Relaxed structures: In2Ga2Se3Te

One point defect at a time was put into a sheet of In2Ga2Se3Te: Ga vacancy (next to 1 In, 1 Se and 2 Te); Se vacancy (site 2 of 3); Se vacancy (site 3 of 3). The perfect cell has 32 atoms. Its lattice was held, and the atoms relaxed.

A sheet of In2Ga2Se3Te, relaxed in r2SCAN:
32
Lattice="6.8817 -7.9721 0 6.8817 7.9721 0 0 0 18.3135" pbc="T T F"
Te 5.553 -5.979 6.543
Te 5.553 -1.993 6.543
Te 5.553 1.993 6.543
Te 5.553 5.979 6.543
Se 8.989 -3.986 6.763
Se 2.107 0 6.763
Se 8.989 0 6.763
Se 8.989 3.986 6.763
Ga 6.75 -3.986 7.84
Ga 3.203 -1.993 7.847
Ga 10.085 -1.993 7.847
Ga 6.75 0 7.84
Ga 13.632 0 7.84
Ga 3.203 1.993 7.847
Ga 10.085 1.993 7.847
Ga 6.75 3.986 7.84
In 6.701 -3.986 10.458
In 3.237 -1.993 10.471
In 10.118 -1.993 10.471
In 6.701 0 10.458
In 13.583 0 10.458
In 3.237 1.993 10.471
In 10.118 1.993 10.471
In 6.701 3.986 10.458
Se 5.545 -5.979 11.737
Se 5.545 -1.993 11.737
Se 5.545 1.993 11.737
Se 5.545 5.979 11.737
Se 8.987 -3.986 11.77
Se 2.105 0 11.77
Se 8.987 0 11.77
Se 8.987 3.986 11.77

A neutral Ga vacancy (next to 1 In, 1 Se and 2 Te) in a sheet of In2Ga2Se3Te, 32-atom cell, relaxed in r2SCAN:
31
Lattice="6.8817 -7.9721 0 6.8817 7.9721 0 0 0 18.3135" pbc="T T F"
Te 5.569 -5.978 6.55
Te 5.569 5.978 6.55
Se 9.002 -3.991 6.818
Se 2.109 0 6.813
Se 9.002 3.991 6.818
Te 5.664 -1.817 7.054
Te 5.664 1.817 7.054
Se 8.859 0 7.164
Ga 6.77 -4.04 7.889
Ga 3.168 -2.003 7.916
Ga 10.125 -1.988 7.862
Ga 13.633 0 7.859
Ga 3.168 2.003 7.916
Ga 10.125 1.988 7.862
Ga 6.77 4.04 7.889
In 6.693 0 9.32
In 6.701 -4.022 10.519
In 3.196 -1.98 10.532
In 10.134 -2.035 10.477
In 13.569 0 10.497
In 3.196 1.98 10.532
In 10.134 2.035 10.477
In 6.701 4.022 10.519
Se 5.673 -1.761 11.308
Se 8.69 0 11.265
Se 5.673 1.761 11.308
Se 5.516 -5.994 11.807
Se 8.992 -3.985 11.832
Se 8.992 3.985 11.832
Se 5.516 5.994 11.807
Se 2.066 0 11.853

A neutral Ga vacancy (next to 1 In, 1 Se and 2 Te) in a sheet of In2Ga2Se3Te, 32-atom cell, relaxed in PBEsol:
31
Lattice="6.8189 -7.901 0 6.8189 7.901 0 0 0 18.3135" pbc="T T F"
Te 5.479 -5.925 6.533
Te 5.479 5.925 6.533
Se 2.044 0 6.749
Se 8.91 -3.947 6.764
Se 8.91 3.947 6.764
Te 5.59 -1.756 7.008
Te 5.59 1.756 7.008
Se 8.701 0 7.245
Ga 6.717 -4.001 7.892
Ga 3.103 -1.968 7.898
Ga 10.018 -2 7.91
Ga 13.496 0 7.881
Ga 3.103 1.968 7.898
Ga 10.018 2 7.91
Ga 6.717 4.001 7.892
In 6.708 0 9.354
In 6.666 -4.002 10.506
In 3.157 -1.959 10.496
In 10.062 -2.022 10.507
In 13.465 0 10.504
In 3.157 1.959 10.496
In 10.062 2.022 10.507
In 6.666 4.002 10.506
Se 5.645 -1.728 11.261
Se 8.64 0 11.344
Se 5.645 1.728 11.261
Se 5.496 -5.937 11.841
Se 5.496 5.937 11.841
Se 8.925 -3.966 11.86
Se 2.071 0 11.87
Se 8.925 3.966 11.86

A neutral Se vacancy (site 2 of 3) in a sheet of In2Ga2Se3Te, 32-atom cell, relaxed in r2SCAN:
31
Lattice="6.8817 -7.9721 0 6.8817 7.9721 0 0 0 18.3135" pbc="T T F"
Te 5.536 1.993 6.359
Te 5.567 -5.979 6.585
Te 5.541 -2.009 6.6
Te 5.541 5.995 6.6
Se 9.002 -3.974 6.791
Se 2.12 -0.012 6.791
Se 8.974 0.02 6.777
Se 8.974 3.966 6.777
Ga 6.701 0.075 7.785
Ga 3.273 1.993 7.836
Ga 6.701 3.911 7.785
Ga 6.777 -3.99 7.88
Ga 3.175 -2.019 7.876
Ga 10.057 -1.967 7.876
Ga 13.658 0.004 7.88
Ga 10.086 1.993 7.868
In 6.498 0.245 10.422
In 6.498 3.741 10.422
In 6.78 -3.998 10.499
In 3.185 -2.04 10.498
In 10.067 -1.946 10.498
In 13.661 0.012 10.499
In 3.684 1.993 10.464
In 10.101 1.993 10.493
Se 9.136 -4.073 11.733
Se 5.555 -1.931 11.678
Se 2.254 0.087 11.733
Se 8.821 0.053 11.741
Se 8.821 3.933 11.741
Se 5.555 5.917 11.678
Se 5.542 -5.979 11.764

A neutral Se vacancy (site 2 of 3) in a sheet of In2Ga2Se3Te, 32-atom cell, relaxed in PBEsol:
31
Lattice="6.8189 -7.901 0 6.8189 7.901 0 0 0 18.3135" pbc="T T F"
Te 5.485 1.975 6.34
Te 5.516 -5.926 6.587
Te 5.492 -1.991 6.603
Te 5.492 5.942 6.603
Se 8.923 -3.94 6.777
Se 2.104 -0.011 6.777
Se 8.892 0.021 6.761
Se 8.892 3.929 6.761
Ga 6.639 0.084 7.795
Ga 3.251 1.975 7.833
Ga 6.639 3.866 7.795
Ga 6.719 -3.956 7.894
Ga 3.144 -2.003 7.883
Ga 9.963 -1.947 7.883
Ga 13.538 0.005 7.894
Ga 9.991 1.975 7.876
In 6.429 0.269 10.416
In 3.652 1.975 10.445
In 6.429 3.681 10.416
In 6.724 -3.959 10.497
In 3.151 -2.027 10.49
In 9.97 -1.923 10.49
In 13.543 0.009 10.497
In 10.005 1.975 10.486
Se 9.064 -4.044 11.744
Se 5.507 -1.904 11.682
Se 2.245 0.094 11.744
Se 5.507 5.854 11.682
Se 5.49 -5.926 11.773
Se 8.729 0.054 11.753
Se 8.729 3.897 11.753

A neutral Se vacancy (site 3 of 3) in a sheet of In2Ga2Se3Te, 32-atom cell, relaxed in r2SCAN:
31
Lattice="6.8817 -7.9721 0 6.8817 7.9721 0 0 0 18.3135" pbc="T T F"
Te 5.558 -5.971 6.569
Te 5.547 -1.98 6.558
Se 2.098 0 6.6
Te 5.547 1.98 6.558
Te 5.558 5.971 6.569
Se 8.98 -3.973 6.803
Se 9.001 0 6.806
Se 8.98 3.973 6.803
Ga 3.16 -1.935 7.802
Ga 13.69 0 7.816
Ga 3.16 1.935 7.802
Ga 6.733 -3.965 7.865
Ga 10.102 -1.994 7.881
Ga 6.754 0 7.865
Ga 10.102 1.994 7.881
Ga 6.733 3.965 7.865
In 3.037 -1.736 10.448
In 0.216 0 10.445
In 3.037 1.736 10.448
In 6.659 -3.941 10.482
In 10.191 -1.993 10.508
In 6.685 0 10.482
In 10.191 1.993 10.508
In 6.659 3.941 10.482
Se 5.684 -6.06 11.705
Se 9.001 -4.056 11.72
Se 5.389 -1.944 11.708
Se 5.389 1.944 11.708
Se 9.001 4.056 11.72
Se 5.684 6.06 11.705
Se 8.99 0 11.787

A neutral Se vacancy (site 3 of 3) in a sheet of In2Ga2Se3Te, 32-atom cell, relaxed in PBEsol:
31
Lattice="6.8189 -7.901 0 6.8189 7.901 0 0 0 18.3135" pbc="T T F"
Te 5.508 -5.917 6.568
Te 5.496 -1.961 6.558
Se 2.078 0 6.571
Te 5.496 1.961 6.558
Te 5.508 5.917 6.568
Se 8.898 -3.938 6.788
Se 8.919 0 6.793
Se 8.898 3.938 6.788
Ga 3.125 -1.913 7.805
Ga 13.573 0 7.821
Ga 3.125 1.913 7.805
Ga 6.674 -3.929 7.878
Ga 10.008 -1.977 7.889
Ga 6.694 0 7.88
Ga 10.008 1.977 7.889
Ga 6.674 3.929 7.878
In 2.998 -1.704 10.436
In 0.227 0 10.433
In 2.998 1.704 10.436
In 6.599 -3.901 10.479
In 10.1 -1.978 10.5
In 6.626 0 10.481
In 10.1 1.978 10.5
In 6.599 3.901 10.479
Se 5.64 -6.013 11.712
Se 8.924 -4.028 11.73
Se 5.328 -1.926 11.717
Se 5.328 1.926 11.717
Se 8.924 4.028 11.73
Se 5.64 6.013 11.712
Se 8.912 0 11.8
